Relaxed structures: RbCuO

In RbCuO, one Rb atom in 12 was replaced by Sr or Ra. All runs used one cell of 36 atoms, in which the atoms and the lattice relaxed.

RbCuO (I4/mmm), relaxed in r2SCAN+D4:
{"group": "I4/mmm", "cell": {"a": 9.437, "c": 5.799}, "sites": [["Cu", "8h", 0.1359, 0.1359, 0.5], ["O", "8j", 0, 0.2723, 0.5], ["Rb", "8i", 0, 0.3042, 0]]}

Sr substituting for Rb in RbCuO (I4/mmm), 1 in 12, spin-polarized, relaxed in r2SCAN:
{"group": "Imm2", "cell": {"a": 9.325, "b": 17.391, "c": 9.51}, "sites": [["Cu", "4c", 0.1423, 0.5, 0.884], ["Cu", "4c", 0.1444, 0.5, 0.1496], ["Cu", "8e", 0.1365, 0.1675, 0.1313], ["Cu", "8e", 0.137, 0.1543, 0.8593], ["O", "2b", 0, 0.5, 0.2774], ["O", "2b", 0, 0.5, 0.7539], ["O", "4c", 0.2122, 0, 0.5161], ["O", "4d", 0, 0.1428, 0.7223], ["O", "4d", 0, 0.1673, 0.2678], ["O", "8e", 0.2268, 0.3335, 0.4953], ["Rb", "2a", 0, 0, 0.2857], ["Rb", "4c", 0.1896, 0.5, 0.5121], ["Rb", "4d", 0, 0.3297, 0.6968], ["Rb", "4d", 0, 0.334, 0.2987], ["Rb", "8e", 0.1996, 0.1689, 0.4925], ["Sr", "2a", 0, 0, 0.6752]]}

Sr substituting for Rb in RbCuO (I4/mmm), 1 in 12, spin-polarized, relaxed in PBEsol:
{"group": "Imm2", "cell": {"a": 9.257, "b": 17.275, "c": 9.457}, "sites": [["Cu", "4c", 0.1424, 0.5, 0.1166], ["Cu", "4c", 0.1449, 0.5, 0.8497], ["Cu", "8e", 0.1369, 0.1675, 0.8687], ["Cu", "8e", 0.1378, 0.1538, 0.1408], ["O", "2b", 0, 0.5, 0.2477], ["O", "2b", 0, 0.5, 0.7211], ["O", "4c", 0.2113, 0, 0.4842], ["O", "4d", 0, 0.1423, 0.278], ["O", "4d", 0, 0.1674, 0.7313], ["O", "8e", 0.2252, 0.3335, 0.5048], ["Rb", "2a", 0, 0, 0.7146], ["Rb", "4c", 0.1909, 0.5, 0.4883], ["Rb", "4d", 0, 0.3292, 0.302], ["Rb", "4d", 0, 0.3342, 0.7015], ["Rb", "8e", 0.2004, 0.1687, 0.5076], ["Sr", "2a", 0, 0, 0.3259]]}

Sr substituting for Rb in RbCuO (I4/mmm), 1 in 12, spin-polarized, relaxed in r2SCAN+D4:
{"group": "Imm2", "cell": {"a": 9.292, "b": 17.306, "c": 9.475}, "sites": [["Cu", "4c", 0.1424, 0.5, 0.1166], ["Cu", "4c", 0.1447, 0.5, 0.8502], ["Cu", "8e", 0.1367, 0.1675, 0.8686], ["Cu", "8e", 0.1373, 0.1544, 0.141], ["O", "2b", 0, 0.5, 0.2472], ["O", "2b", 0, 0.5, 0.722], ["O", "4c", 0.2117, 0, 0.4843], ["O", "4d", 0, 0.1433, 0.2786], ["O", "4d", 0, 0.1673, 0.7314], ["O", "8e", 0.226, 0.3335, 0.5047], ["Rb", "2a", 0, 0, 0.7138], ["Rb", "4c", 0.1902, 0.5, 0.4881], ["Rb", "4d", 0, 0.3295, 0.3026], ["Rb", "4d", 0, 0.334, 0.7012], ["Rb", "8e", 0.1999, 0.1689, 0.5074], ["Sr", "2a", 0, 0, 0.3243]]}

Ra substituting for Rb in RbCuO (I4/mmm), 1 in 12, spin-polarized, relaxed in r2SCAN:
{"group": "Imm2", "cell": {"a": 9.45, "b": 17.503, "c": 9.541}, "sites": [["Cu", "4c", 0.1384, 0.5, 0.1431], ["Cu", "4c", 0.1388, 0.5, 0.8754], ["Cu", "8e", 0.1357, 0.1673, 0.1334], ["Cu", "8e", 0.1365, 0.1623, 0.8626], ["O", "2b", 0, 0.5, 0.2748], ["O", "2b", 0, 0.5, 0.7439], ["O", "4c", 0.2214, 0, 0.5093], ["O", "4d", 0, 0.1578, 0.7262], ["O", "4d", 0, 0.1673, 0.2688], ["O", "8e", 0.2282, 0.3333, 0.4982], ["Ra", "2a", 0, 0, 0.6892], ["Rb", "2a", 0, 0, 0.2868], ["Rb", "4c", 0.1895, 0.5, 0.5091], ["Rb", "4d", 0, 0.3312, 0.695], ["Rb", "4d", 0, 0.3339, 0.3019], ["Rb", "8e", 0.1993, 0.1696, 0.4927]]}

Ra substituting for Rb in RbCuO (I4/mmm), 1 in 12, spin-polarized, relaxed in PBEsol:
{"group": "Imm2", "cell": {"a": 9.365, "b": 17.393, "c": 9.477}, "sites": [["Cu", "4c", 0.1394, 0.5, 0.8563], ["Cu", "4c", 0.1394, 0.5, 0.1244], ["Cu", "8e", 0.1361, 0.1672, 0.8667], ["Cu", "8e", 0.137, 0.1616, 0.1381], ["O", "2b", 0, 0.5, 0.2568], ["O", "2b", 0, 0.5, 0.7239], ["O", "4c", 0.2193, 0, 0.4907], ["O", "4d", 0, 0.1575, 0.2754], ["O", "4d", 0, 0.1673, 0.73], ["O", "8e", 0.2266, 0.3335, 0.5021], ["Ra", "2a", 0, 0, 0.31], ["Rb", "2a", 0, 0, 0.7125], ["Rb", "4c", 0.1908, 0.5, 0.4913], ["Rb", "4d", 0, 0.3313, 0.3038], ["Rb", "4d", 0, 0.3338, 0.6986], ["Rb", "8e", 0.1999, 0.1695, 0.507]]}

Ra substituting for Rb in RbCuO (I4/mmm), 1 in 12, spin-polarized, relaxed in r2SCAN+D4:
{"group": "Imm2", "cell": {"a": 9.412, "b": 17.427, "c": 9.502}, "sites": [["Cu", "4c", 0.1387, 0.5, 0.857], ["Cu", "4c", 0.139, 0.5, 0.1252], ["Cu", "8e", 0.136, 0.1673, 0.8664], ["Cu", "8e", 0.1368, 0.1623, 0.1376], ["O", "2b", 0, 0.5, 0.2573], ["O", "2b", 0, 0.5, 0.7246], ["O", "4c", 0.2207, 0, 0.4912], ["O", "4d", 0, 0.1581, 0.2747], ["O", "4d", 0, 0.1673, 0.7302], ["O", "8e", 0.2274, 0.3333, 0.5018], ["Ra", "2a", 0, 0, 0.3101], ["Rb", "2a", 0, 0, 0.7125], ["Rb", "4c", 0.1902, 0.5, 0.4914], ["Rb", "4d", 0, 0.3313, 0.3044], ["Rb", "4d", 0, 0.3338, 0.6982], ["Rb", "8e", 0.1995, 0.1695, 0.5069]]}
